Relaxed structures: Ge3Si11

In Ge3Si11, every Ge atom was replaced by C or Sn. Each began in the structure of Ge3Si11, and the atoms and the lattice relaxed within its symmetry.

Ge3Si11 (R3m), relaxed in r2SCAN:
{"group": "R3m", "cell": {"a": 3.88, "c": 66.496}, "sites": [["Ge", "3a", 0, 0, 0.25], ["Ge", "3a", 0, 0, 0.6788], ["Ge", "3a", 0, 0, 0.8213], ["Si", "3a", 0, 0, 0.0714], ["Si", "3a", 0, 0, 0.1069], ["Si", "3a", 0, 0, 0.2139], ["Si", "3a", 0, 0, 0.3577], ["Si", "3a", 0, 0, 0.3931], ["Si", "3a", 0, 0, 0.5002], ["Si", "3a", 0, 0, 0.5356], ["Si", "3a", 0, 0, 0.6426], ["Si", "3a", 0, 0, 0.7851], ["Si", "3a", 0, 0, 0.929], ["Si", "3a", 0, 0, 0.9644]]}

C3Si11 (R3m), relaxed in r2SCAN:
{"group": "R3m", "cell": {"a": 3.494, "c": 62.039}, "sites": [["C", "3a", 0, 0, 0.2495], ["C", "3a", 0, 0, 0.6763], ["C", "3a", 0, 0, 0.8228], ["Si", "3a", 0, 0, 0.0719], ["Si", "3a", 0, 0, 0.1094], ["Si", "3a", 0, 0, 0.2187], ["Si", "3a", 0, 0, 0.3518], ["Si", "3a", 0, 0, 0.3896], ["Si", "3a", 0, 0, 0.4985], ["Si", "3a", 0, 0, 0.5361], ["Si", "3a", 0, 0, 0.6454], ["Si", "3a", 0, 0, 0.792], ["Si", "3a", 0, 0, 0.9251], ["Si", "3a", 0, 0, 0.9628]]}

C3Si11 (R3m), relaxed in PBEsol:
{"group": "R3m", "cell": {"a": 3.429, "c": 62.816}, "sites": [["C", "3a", 0, 0, 0.1769], ["C", "3a", 0, 0, 0.3237], ["C", "3a", 0, 0, 0.7503], ["Si", "3a", 0, 0, 0.0378], ["Si", "3a", 0, 0, 0.0751], ["Si", "3a", 0, 0, 0.2073], ["Si", "3a", 0, 0, 0.354], ["Si", "3a", 0, 0, 0.4645], ["Si", "3a", 0, 0, 0.5017], ["Si", "3a", 0, 0, 0.6111], ["Si", "3a", 0, 0, 0.6484], ["Si", "3a", 0, 0, 0.7807], ["Si", "3a", 0, 0, 0.8909], ["Si", "3a", 0, 0, 0.9277]]}

Sn3Si11 (R3m), relaxed in PBEsol:
{"group": "R3m", "cell": {"a": 4.004, "c": 69.018}, "sites": [["Si", "3a", 0, 0, 0.0715], ["Si", "3a", 0, 0, 0.1056], ["Si", "3a", 0, 0, 0.2122], ["Si", "3a", 0, 0, 0.3605], ["Si", "3a", 0, 0, 0.3944], ["Si", "3a", 0, 0, 0.5013], ["Si", "3a", 0, 0, 0.5352], ["Si", "3a", 0, 0, 0.6418], ["Si", "3a", 0, 0, 0.7826], ["Si", "3a", 0, 0, 0.9309], ["Si", "3a", 0, 0, 0.9648], ["Sn", "3a", 0, 0, 0.2498], ["Sn", "3a", 0, 0, 0.6794], ["Sn", "3a", 0, 0, 0.8202]]}

Sn3Si11 (R3m), held on the lattice of Ge3Si11, relaxed in r2SCAN:
{"group": "R3m", "cell": {"a": 3.881, "c": 66.48}, "sites": [["Si", "3a", 0, 0, 0.0349], ["Si", "3a", 0, 0, 0.069], ["Si", "3a", 0, 0, 0.2176], ["Si", "3a", 0, 0, 0.3583], ["Si", "3a", 0, 0, 0.4646], ["Si", "3a", 0, 0, 0.4987], ["Si", "3a", 0, 0, 0.6053], ["Si", "3a", 0, 0, 0.6394], ["Si", "3a", 0, 0, 0.788], ["Si", "3a", 0, 0, 0.8942], ["Si", "3a", 0, 0, 0.9286], ["Sn", "3a", 0, 0, 0.1801], ["Sn", "3a", 0, 0, 0.3208], ["Sn", "3a", 0, 0, 0.7504]]}

Sn3Si11 (R3m), held on the lattice of Ge3Si11, relaxed in PBEsol:
{"group": "R3m", "cell": {"a": 3.875, "c": 66.365}, "sites": [["Si", "3a", 0, 0, 0.0348], ["Si", "3a", 0, 0, 0.0689], ["Si", "3a", 0, 0, 0.2179], ["Si", "3a", 0, 0, 0.3583], ["Si", "3a", 0, 0, 0.4646], ["Si", "3a", 0, 0, 0.4987], ["Si", "3a", 0, 0, 0.605], ["Si", "3a", 0, 0, 0.6391], ["Si", "3a", 0, 0, 0.7881], ["Si", "3a", 0, 0, 0.8942], ["Si", "3a", 0, 0, 0.9286], ["Sn", "3a", 0, 0, 0.1804], ["Sn", "3a", 0, 0, 0.3207], ["Sn", "3a", 0, 0, 0.7505]]}
